Relaxed structures: W2S3Se

In W2S3Se, every W atom was replaced by Nb, Mo or Re. Each began in the structure of W2S3Se, and the atoms and the lattice relaxed within its symmetry.

Re2S3Se (P3m1), held on the lattice of W2S3Se, spin-polarized, relaxed in rev-vdW-DF2 (VASP):
{"group": "P3m1", "cell": {"a": 3.202, "c": 12.574}, "sites": [["Re", "1b", "1/3", "2/3", 0.2512], ["Re", "1c", "2/3", "1/3", 0.7408], ["S", "1b", "1/3", "2/3", 0.6223], ["S", "1c", "2/3", "1/3", 0.1273], ["S", "1c", "2/3", "1/3", 0.3723], ["Se", "1b", "1/3", "2/3", 0.8861]]}
